Relaxed structures: Mn2FeGe3

In Mn2FeGe3, a fraction x of the Ge atoms was replaced by Si. Every composition used one cell of 12 atoms with 6 of these sites, and the atoms and the lattice relaxed.

Mn4Fe2SiGe5 (Immm), spin-polarized, relaxed in PBEsol:
{"group": "Immm", "cell": {"a": 4.983, "b": 8.029, "c": 8.477}, "sites": [["Fe", "2a", 0, 0, 0], ["Fe", "2d", 0, 0.5, 0], ["Ge", "2c", 0, 0, 0.5], ["Ge", "8l", 0, 0.2501, 0.1678], ["Mn", "8m", 0.2476, 0.5, 0.253], ["Si", "2b", 0, 0.5, 0.5]]}

Mn4Fe2Si3Ge3 (Imm2), spin-polarized, relaxed in PBEsol:
{"group": "Imm2", "cell": {"a": 4.938, "b": 7.967, "c": 8.401}, "sites": [["Fe", "4d", 0, 0.2531, 0.9986], ["Ge", "2a", 0, 0, 0.1698], ["Ge", "2a", 0, 0, 0.8323], ["Ge", "2b", 0, 0.5, 0.1663], ["Mn", "8e", 0.2482, 0.2524, 0.7505], ["Si", "2b", 0, 0.5, 0.8321], ["Si", "4d", 0, 0.2493, 0.5001]]}

Mn4Fe2Si3Ge3 (Imm2), spin-polarized, relaxed in HSE06 (doubtful):
{"group": "Imm2", "cell": {"a": 5.309, "b": 8.421, "c": 8.691}, "sites": [["Fe", "4d", 0, 0.2514, 0.0011], ["Ge", "2a", 0, 0, 0.1669], ["Ge", "2a", 0, 0, 0.8384], ["Ge", "2b", 0, 0.5, 0.8381], ["Mn", "8e", 0.2488, 0.2547, 0.2498], ["Si", "2b", 0, 0.5, 0.1549], ["Si", "4d", 0, 0.2498, 0.5002]]}

Mn4Fe2Si5Ge (Imm2), spin-polarized, relaxed in PBEsol:
{"group": "Imm2", "cell": {"a": 4.912, "b": 7.799, "c": 8.359}, "sites": [["Fe", "4d", 0, 0.2472, 0.0012], ["Ge", "2b", 0, 0.5, 0.8325], ["Mn", "8e", 0.2485, 0.2523, 0.2494], ["Si", "2a", 0, 0, 0.1649], ["Si", "2a", 0, 0, 0.8327], ["Si", "2b", 0, 0.5, 0.1701], ["Si", "4d", 0, 0.2505, 0.4998]]}

Mn2FeSi3 (Cmmm), spin-polarized, relaxed in r2SCAN:
{"group": "Cmmm", "cell": {"a": 4.925, "b": 8.378, "c": 3.931}, "sites": [["Fe", "2a", 0, 0, 0], ["Mn", "4e", 0.25, 0.25, 0], ["Si", "2b", 0, 0.5, 0], ["Si", "4j", 0, 0.1661, 0.5]]}

Mn2FeSi3 (Cmmm), spin-polarized, relaxed in PBEsol:
{"group": "Cmmm", "cell": {"a": 4.898, "b": 8.337, "c": 3.857}, "sites": [["Fe", "2a", 0, 0, 0], ["Mn", "4e", 0.25, 0.25, 0], ["Si", "2b", 0, 0.5, 0], ["Si", "4j", 0, 0.1674, 0.5]]}

Mn2FeSi3 (Cmmm), spin-polarized, relaxed in HSE06:
{"group": "Cmmm", "cell": {"a": 4.951, "b": 8.417, "c": 3.995}, "sites": [["Fe", "2a", 0, 0, 0], ["Mn", "4e", 0.25, 0.25, 0], ["Si", "2b", 0, 0.5, 0], ["Si", "4j", 0, 0.161, 0.5]]}
